Hf2Ti2O (P4/mmm)

Hf2Ti2O was modelled from Hf2Zr2O (P4/mmm) by replacing Zr by Ti.

How was it computed?
The geometry is from r2SCAN (our DFT code, 500 eV cutoff) under symmetry constraints. Values from the hybrid HSE06 (our DFT code), PBEsol (our DFT code) and the machine-learned potential MACE-MPA-0 follow a separate relaxation.

Computing times, on virtual CPUs of a shared AMD EPYC server
Method | k-points | One run
r2SCAN (our DFT code) | 8×8×8 | 34 s on 1 CPU
r2SCAN (VASP) | 8×8×8 | not given
PBEsol (our DFT code) | 8×8×8 | 22 s on 1 CPU
LAK (VASP) | 8×8×8 | not given
HSE06 (our DFT code) | 7×7×7 | 33 s on 4 CPUs
MACE-MPA-0 | n/a | under 1 s on 1 CPU
PBEsol+DMFT (w2dynamics) | 12×12×10 | not given
One run is the wall time to compute the 5-atom cell from scratch, at fixed geometry with those k-points, plus any analysis of its bands, orbitals and charges, which differs between methods. DMFT's k-points and times are for primitive cells, which can have fewer atoms, and one run covers its bands and all the iterations of its loop.

HSE06 tends to make a metal's bands too wide and its moments too large, so a GGA is often nearer to measurement. The density of states is a broadened average over interpolated bands, and can be 20% or more from the value at the Fermi level itself.

What does the calculation predict?
Property | r2SCAN | HSE06 | PBEsol | MACE-MPA-0
Formation energy (eV/atom) | −1.121 | −1.040 | −1.111 | −1.094
Volume per atom (Å³) | 16.09 | 16.12 | 15.64 | 16.14
Bulk modulus (GPa) | n/a | 149 | 151 | 138
Density of states at E_F (states/eV per atom) | 0.71 | 0.50 | 0.86 | n/a
Shear modulus (GPa) | n/a | 88 | 77 | 49
Debye temperature from elasticity (K) | n/a | 396 | 369 | 299
Highest phonon at Γ (cm⁻¹) | 471 | 479 | 498 | 370

It has no band gap in r2SCAN, and the states at the Fermi level are mainly Ti d and Hf d. It has none in HSE06 either. Dynamical mean-field theory (PBEsol+DMFT in w2dynamics; U = 4.6 eV and J = 0.57 eV on Ti d; a static U of 8 eV on O p) describes the paramagnet at 600 K. Such results depend on U and J, and some true Mott insulators stay metals. The paramagnet is a Fermi liquid. It has a mass enhancement of 1.1 and no large unscreened d moment.

What is known of its stability?
At 0 K, r2SCAN finds no imaginary vibration at the zone centre, though MACE-MPA-0 finds it unstable, with imaginary vibration at the zone centre (down to 49i cm⁻¹).

Where are the atoms?
Tetragonal, P4/mmm (No. 123), with a = 4.254 Å, c = 4.444 Å
O 1b (0, 0, 1/2)
Ti 2e (0, 1/2, 1/2)
Hf 1a (0, 0, 0), 1c (1/2, 1/2, 0)